Relaxed structures: Ta2Se3S

In a sheet of Ta2Se3S, every Ta atom was replaced by Nb, Mo or Re. Each began in the structure of Ta2Se3S, and the atoms and the in-plane lattice relaxed within its symmetry.

A sheet of Re2Se3S, held on the lattice of Ta2Se3S, spin-polarized, relaxed in PBE (VASP):
6
Lattice="5.9726 0 0 0 3.4346 0 0 0 16.4493" pbc="T T F"
Se 4.934 1.717 6.484
Se 2.059 0 6.799
Re 4.242 0 8.236
Re 0.731 1.717 8.237
Se 2.056 0 9.692
S 4.92 1.717 9.779
